Relaxed structures: Pd2SiGe

A uniaxial stress strained Pd2SiGe along [010]. Positive strain is tensile. Indices refer to the conventional cell of the ordered crystal (P21). The atoms and the rest of the lattice relaxed, so that the only stress is the imposed one.

Pd2SiGe (P21), relaxed in r2SCAN (our DFT code) (doubtful: it relaxed to a cell whose proportions differ from the given one's by over 8%):
{"group": "P2_1", "cell": {"a": 4.927, "b": 4.595, "c": 5.756, "beta": 99.77}, "sites": [["Ge", "2a", 0.1566, 0.6405, 0.0592], ["Pd", "2a", 0.1652, 0.862, 0.4848], ["Pd", "2a", 0.4196, 0.1305, 0.1394], ["Si", "2a", 0.3286, 0.367, 0.5063]]}

Pd2SiGe (P21), relaxed in PBEsol (SIESTA) (doubtful: it relaxed to a cell whose proportions differ from the given one's by over 8%):
{"group": "P2_1", "cell": {"a": 5.007, "b": 4.753, "c": 5.048, "beta": 96.04}, "sites": [["Ge", "2a", 0.145, 0.64, 0.0769], ["Pd", "2a", 0.171, 0.8714, 0.5576], ["Pd", "2a", 0.3787, 0.1347, 0.0993], ["Si", "2a", 0.3389, 0.3539, 0.5634]]}

Pd2SiGe (P21), -1% uniaxial strain along [010], relaxed in PBE (our DFT code):
{"group": "P2_1", "cell": {"a": 4.98, "b": 4.675, "c": 5.463, "beta": 96.56}, "sites": [["Ge", "2a", 0.1416, 0.6339, 0.0784], ["Pd", "2a", 0.1693, 0.8747, 0.5372], ["Pd", "2a", 0.4005, 0.1273, 0.1248], ["Si", "2a", 0.3364, 0.3642, 0.5384]]}

Pd2SiGe (P21), -1% uniaxial strain along [010], relaxed in r2SCAN (our DFT code) (doubtful: it relaxed to a cell whose proportions differ from the given one's by over 8%):
{"group": "P2_1", "cell": {"a": 4.934, "b": 4.55, "c": 5.811, "beta": 100.01}, "sites": [["Ge", "2a", 0.1586, 0.6398, 0.0588], ["Pd", "2a", 0.1638, 0.8623, 0.48], ["Pd", "2a", 0.4228, 0.1307, 0.1411], ["Si", "2a", 0.3289, 0.3673, 0.5045]]}

Pd2SiGe (P21), -1% uniaxial strain along [010], relaxed in PBEsol (SIESTA) (doubtful: it relaxed to a cell whose proportions differ from the given one's by over 8%):
{"group": "P2_1", "cell": {"a": 5.026, "b": 4.707, "c": 5.071, "beta": 96.24}, "sites": [["Ge", "2a", 0.1439, 0.6392, 0.0762], ["Pd", "2a", 0.1713, 0.8712, 0.556], ["Pd", "2a", 0.3801, 0.1341, 0.1007], ["Si", "2a", 0.3389, 0.3554, 0.5613]]}

Pd2SiGe (P21), -2% uniaxial strain along [010], relaxed in PBE (our DFT code):
{"group": "P2_1", "cell": {"a": 5.0, "b": 4.628, "c": 5.523, "beta": 97.05}, "sites": [["Ge", "2a", 0.1443, 0.6355, 0.0746], ["Pd", "2a", 0.1698, 0.8716, 0.5283], ["Pd", "2a", 0.4048, 0.1286, 0.128], ["Si", "2a", 0.3349, 0.3643, 0.5346]]}

Pd2SiGe (P21), -2% uniaxial strain along [010], relaxed in r2SCAN (our DFT code) (doubtful: it relaxed to a cell whose proportions differ from the given one's by over 8%):
{"group": "P2_1", "cell": {"a": 4.935, "b": 4.504, "c": 5.893, "beta": 100.62}, "sites": [["Ge", "2a", 0.1616, 0.6383, 0.0579], ["Pd", "2a", 0.1608, 0.8627, 0.4713], ["Pd", "2a", 0.4272, 0.1308, 0.1433], ["Si", "2a", 0.3291, 0.3682, 0.5]]}

Pd2SiGe (P21), -2% uniaxial strain along [010], relaxed in PBEsol (SIESTA) (doubtful: it relaxed to a cell whose proportions differ from the given one's by over 8%):
{"group": "P2_1", "cell": {"a": 5.058, "b": 4.659, "c": 5.082, "beta": 96.38}, "sites": [["Ge", "2a", 0.144, 0.638, 0.0758], ["Pd", "2a", 0.1711, 0.8713, 0.5548], ["Pd", "2a", 0.3804, 0.1336, 0.1011], ["Si", "2a", 0.3392, 0.3572, 0.5595]]}

Pd2SiGe (P21), -3% uniaxial strain along [010], relaxed in PBE (our DFT code) (doubtful):
{"group": "P2_1", "cell": {"a": 5.017, "b": 4.581, "c": 5.577, "beta": 97.12}, "sites": [["Ge", "2a", 0.1456, 0.6362, 0.0733], ["Pd", "2a", 0.1693, 0.8701, 0.523], ["Pd", "2a", 0.4093, 0.1292, 0.1312], ["Si", "2a", 0.3346, 0.3645, 0.5318]]}

Pd2SiGe (P21), -3% uniaxial strain along [010], relaxed in r2SCAN (our DFT code) (doubtful: it relaxed to a cell whose proportions differ from the given one's by over 8%):
{"group": "P2_1", "cell": {"a": 4.942, "b": 4.458, "c": 5.951, "beta": 100.89}, "sites": [["Ge", "2a", 0.163, 0.6368, 0.058], ["Pd", "2a", 0.158, 0.864, 0.4654], ["Pd", "2a", 0.432, 0.1301, 0.1453], ["Si", "2a", 0.33, 0.3691, 0.4978]]}

Pd2SiGe (P21), -3% uniaxial strain along [010], relaxed in PBEsol (SIESTA) (doubtful: it relaxed to a cell whose proportions differ from the given one's by over 8%):
{"group": "P2_1", "cell": {"a": 5.082, "b": 4.612, "c": 5.104, "beta": 96.44}, "sites": [["Ge", "2a", 0.1437, 0.6367, 0.0759], ["Pd", "2a", 0.1702, 0.8723, 0.5537], ["Pd", "2a", 0.3823, 0.132, 0.1026], ["Si", "2a", 0.3398, 0.359, 0.5566]]}

Pd2SiGe (P21), -3% uniaxial strain along [010], other dimensions held, relaxed in PBE (our DFT code):
{"group": "P2_1", "cell": {"a": 4.967, "b": 4.581, "c": 5.415, "beta": 96.41}, "sites": [["Ge", "2a", 0.1392, 0.632, 0.082], ["Pd", "2a", 0.1682, 0.8758, 0.5433], ["Pd", "2a", 0.3974, 0.1274, 0.1213], ["Si", "2a", 0.3399, 0.3648, 0.5415]]}

Pd2SiGe (P21), -3% uniaxial strain along [010], other dimensions held, relaxed in r2SCAN (our DFT code) (doubtful: it relaxed to a cell whose proportions differ from the given one's by over 8%):
{"group": "P2_1", "cell": {"a": 4.924, "b": 4.458, "c": 5.763, "beta": 99.86}, "sites": [["Ge", "2a", 0.1551, 0.6387, 0.0593], ["Pd", "2a", 0.1634, 0.8636, 0.4823], ["Pd", "2a", 0.4241, 0.131, 0.1392], ["Si", "2a", 0.3319, 0.3668, 0.5084]]}

Pd2SiGe (P21), -3% uniaxial strain along [010], other dimensions held, relaxed in PBEsol (SIESTA) (doubtful: it relaxed to a cell whose proportions differ from the given one's by over 8%):
{"group": "P2_1", "cell": {"a": 5.011, "b": 4.612, "c": 5.043, "beta": 96.15}, "sites": [["Ge", "2a", 0.1424, 0.637, 0.0776], ["Pd", "2a", 0.1698, 0.872, 0.5558], ["Pd", "2a", 0.3796, 0.1332, 0.0986], ["Si", "2a", 0.3416, 0.3578, 0.56]]}
